Relaxed structures: NaSnClBr2

In NaSnClBr2, every Cl atom was replaced by H, F or I. Each began in the structure of NaSnClBr2, and the atoms and the lattice relaxed within its symmetry.

NaSnClBr2 (P4/mmm), unstable to distortion according to a learned potential, relaxed in PBE (VASP):
{"group": "P4/mmm", "cell": {"a": 5.854, "c": 5.507}, "sites": [["Br", "2e", 0, 0.5, 0.5], ["Cl", "1c", 0.5, 0.5, 0], ["Na", "1a", 0, 0, 0], ["Sn", "1d", 0.5, 0.5, 0.5]]}
